Relaxed structures: Ca2OS

In Ca2OS, a fraction x of the Ca atoms was replaced by Cd. Every composition used one cell of 8 atoms with 4 of these sites, and the atoms and the lattice relaxed.

Ca2OS (Pmmn), relaxed in HSE06 (VASP):
{"group": "Pmmn", "origin": 2, "cell": {"a": 3.845, "b": 4.57, "c": 8.778}, "sites": [["Ca", "2a", 0.25, 0.25, 0.8432], ["Ca", "2b", 0.25, 0.75, 0.5657], ["O", "2a", 0.25, 0.25, 0.5854], ["S", "2a", 0.25, 0.25, 0.1669]]}

Ca3CdO2S2 (Pmm2), relaxed in PBEsol (VASP):
{"group": "Pmm2", "cell": {"a": 3.8, "b": 4.546, "c": 8.449}, "sites": [["Ca", "1b", 0, 0.5, 0.4222], ["Ca", "1c", 0.5, 0, 0.5634], ["Ca", "1d", 0.5, 0.5, 0.8504], ["Cd", "1a", 0, 0, 0.1479], ["O", "1a", 0, 0, 0.4139], ["O", "1d", 0.5, 0.5, 0.5868], ["S", "1a", 0, 0, 0.8441], ["S", "1d", 0.5, 0.5, 0.1713]]}

Ca3CdO2S2 (Pmm2), relaxed in r2SCAN (VASP):
{"group": "Pmm2", "cell": {"a": 3.84, "b": 4.582, "c": 8.517}, "sites": [["Ca", "1b", 0, 0.5, 0.4228], ["Ca", "1c", 0.5, 0, 0.563], ["Ca", "1d", 0.5, 0.5, 0.8503], ["Cd", "1a", 0, 0, 0.1488], ["O", "1a", 0, 0, 0.413], ["O", "1d", 0.5, 0.5, 0.5864], ["S", "1a", 0, 0, 0.8444], ["S", "1d", 0.5, 0.5, 0.1713]]}

CaCdOS (Pmm2), unstable to distortion according to a learned potential, relaxed in PBEsol (VASP):
{"group": "Pmm2", "cell": {"a": 3.775, "b": 4.472, "c": 8.473}, "sites": [["Ca", "1b", 0, 0.5, 0.4286], ["Ca", "1d", 0.5, 0.5, 0.8491], ["Cd", "1a", 0, 0, 0.1456], ["Cd", "1c", 0.5, 0, 0.5658], ["O", "1a", 0, 0, 0.412], ["O", "1d", 0.5, 0.5, 0.5887], ["S", "1a", 0, 0, 0.8394], ["S", "1d", 0.5, 0.5, 0.1708]]}

CaCdOS (Pmm2), unstable to distortion according to a learned potential, relaxed in r2SCAN (VASP):
{"group": "Pmm2", "cell": {"a": 3.819, "b": 4.497, "c": 8.543}, "sites": [["Ca", "1b", 0, 0.5, 0.4286], ["Ca", "1d", 0.5, 0.5, 0.849], ["Cd", "1a", 0, 0, 0.147], ["Cd", "1c", 0.5, 0, 0.5632], ["O", "1a", 0, 0, 0.4122], ["O", "1d", 0.5, 0.5, 0.5878], ["S", "1a", 0, 0, 0.841], ["S", "1d", 0.5, 0.5, 0.1712]]}

CaCd3O2S2 (Pmm2), unstable to distortion according to a learned potential, relaxed in PBEsol (VASP):
{"group": "Pmm2", "cell": {"a": 3.788, "b": 4.549, "c": 8.128}, "sites": [["Ca", "1c", 0.5, 0, 0.5685], ["Cd", "1a", 0, 0, 0.1443], ["Cd", "1b", 0, 0.5, 0.4222], ["Cd", "1d", 0.5, 0.5, 0.8577], ["O", "1a", 0, 0, 0.4115], ["O", "1d", 0.5, 0.5, 0.5873], ["S", "1a", 0, 0, 0.842], ["S", "1d", 0.5, 0.5, 0.1665]]}

CaCd3O2S2 (Pmm2), unstable to distortion according to a learned potential, relaxed in r2SCAN (VASP):
{"group": "Pmm2", "cell": {"a": 3.829, "b": 4.576, "c": 8.179}, "sites": [["Ca", "1c", 0.5, 0, 0.568], ["Cd", "1a", 0, 0, 0.1444], ["Cd", "1b", 0, 0.5, 0.4244], ["Cd", "1d", 0.5, 0.5, 0.8573], ["O", "1a", 0, 0, 0.4109], ["O", "1d", 0.5, 0.5, 0.5876], ["S", "1a", 0, 0, 0.8411], ["S", "1d", 0.5, 0.5, 0.1662]]}

Cd2OS (Pmmn), unstable to distortion according to a learned potential, relaxed in HSE06 (VASP):
{"group": "Pmmn", "origin": 2, "cell": {"a": 3.802, "b": 4.526, "c": 8.189}, "sites": [["Cd", "2a", 0.25, 0.25, 0.8561], ["Cd", "2b", 0.25, 0.75, 0.5737], ["O", "2a", 0.25, 0.25, 0.5872], ["S", "2a", 0.25, 0.25, 0.163]]}

Cd2OS (Pmmn), unstable to distortion according to a learned potential, relaxed in PBEsol (VASP):
{"group": "Pmmn", "origin": 2, "cell": {"a": 3.755, "b": 4.514, "c": 8.137}, "sites": [["Cd", "2a", 0.25, 0.25, 0.8565], ["Cd", "2b", 0.25, 0.75, 0.5769], ["O", "2a", 0.25, 0.25, 0.5868], ["S", "2a", 0.25, 0.25, 0.1634]]}

Cd2OS (Pmmn), unstable to distortion according to a learned potential, relaxed in r2SCAN (VASP):
{"group": "Pmmn", "origin": 2, "cell": {"a": 3.796, "b": 4.521, "c": 8.208}, "sites": [["Cd", "2a", 0.25, 0.25, 0.8562], ["Cd", "2b", 0.25, 0.75, 0.5742], ["O", "2a", 0.25, 0.25, 0.5873], ["S", "2a", 0.25, 0.25, 0.1634]]}
